Relaxed structures: LaYTa2O8

One point defect at a time was put into LaYTa2O8: O vacancy (site 4 of 4); Y-on-Ta antisite (site 2 of 2); H interstitial. The perfect cell has 24 atoms. Its lattice was held, and the atoms relaxed.

LaYTa2O8 (C2), relaxed in LDA (VASP):
{"group": "C2", "cell": {"a": 7.004, "b": 11.004, "c": 5.055, "beta": 129.66}, "sites": [["La", "2a", 0, 0.8664, 0], ["O", "4c", 0.1416, 0.2887, 0.8951], ["O", "4c", 0.1657, 0.7069, 0.4282], ["O", "4c", 0.2331, 0.5324, 0.9658], ["O", "4c", 0.2373, 0.4722, 0.4573], ["Ta", "2a", 0, 0.4028, 0], ["Ta", "2b", 0, 0.5975, 0.5], ["Y", "2b", 0, 0.133, 0.5]]}

A neutral O vacancy (site 4 of 4) in LaYTa2O8 (C2), 24-atom cell, relaxed in LDA (VASP):
23
Lattice="0.2078 -5.5021 3.8959 0.2078 5.5021 3.8959 -7.003 0 -0.1217" pbc="T T T"
O -3.76 2.249 1.559
O -3.344 -0.351 1.659
Ta -5.174 1.07 1.863
Y -1.649 1.449 1.907
O 0.07 -0.306 2.121
O -6.563 2.281 2.127
O -5.467 -2.337 3.401
O -2.063 3.127 3.491
O -1.32 -4.98 3.712
O -5.008 0.384 3.672
La -3.299 -1.46 3.843
Ta -3.411 4.36 3.84
O -5.067 -5.192 3.942
Ta 0.197 -1.071 3.907
La 0.153 4.05 3.889
O -1.525 0.343 4.006
O -1.145 -2.303 4.302
O -6.594 -0.309 5.543
O -0.008 2.292 5.493
Ta -1.423 1.111 5.823
Y -4.947 1.43 5.805
O -3.207 -0.303 5.996
O -2.861 2.294 6.042

A neutral Y-on-Ta antisite (site 2 of 2) in LaYTa2O8 (C2), 24-atom cell, spin-polarized, relaxed in LDA (VASP):
24
Lattice="0.2078 -5.5021 3.8959 0.2078 5.5021 3.8959 -7.003 0 -0.1217" pbc="T T T"
O -3.346 -0.325 1.669
Y -5.148 1.157 1.857
Y -1.647 1.401 1.918
O -6.785 2.519 2.005
O 0.053 -0.325 2.166
O -2.083 3.133 3.414
O -5.373 -2.405 3.48
O -1.588 -5.155 3.745
O -5.053 -5.287 3.78
La -3.201 -1.459 3.8
Ta -6.653 -1.044 3.804
O -5.036 0.215 3.829
Ta -3.436 4.458 3.805
La 0.115 4.043 3.931
O -1.498 0.347 3.986
O -4.716 3.097 4.129
O -1.003 -2.369 4.317
O -3.304 -2.983 5.604
O -0.049 2.288 5.573
O 0.269 -0.279 5.728
Ta -1.439 1.04 5.813
Y -4.941 1.428 5.753
O -3.147 -0.279 5.898
O -2.829 2.288 6.054

A neutral H interstitial in LaYTa2O8 (C2), 24-atom cell, relaxed in LDA (VASP):
25
Lattice="0.2078 -5.5021 3.8959 0.2078 5.5021 3.8959 -7.003 0 -0.1217" pbc="T T T"
O -3.371 -0.128 1.782
Ta -5.176 1.141 1.858
Y -1.677 1.533 1.869
O 0.021 -0.223 2.056
O -6.587 2.35 2.183
O -5.458 -2.262 3.318
O -2.126 3.184 3.536
O -1.626 -5.129 3.744
Ta -6.784 -0.999 3.714
O -5.124 0.398 3.696
La -3.284 -1.415 3.79
O -5.112 -5.041 3.862
O -1.525 0.415 3.945
La 0.139 4.08 3.893
Ta -3.494 4.702 3.86
O -4.674 3.295 4.234
O -1.12 -2.269 4.269
H -2.397 2.717 4.41
O -3.596 -3.127 5.4
O -0.068 2.309 5.521
O 0.282 -0.276 5.683
Y -4.964 1.538 5.697
Ta -1.411 1.025 5.792
O -3.203 -0.222 5.882
O -2.795 2.339 5.902
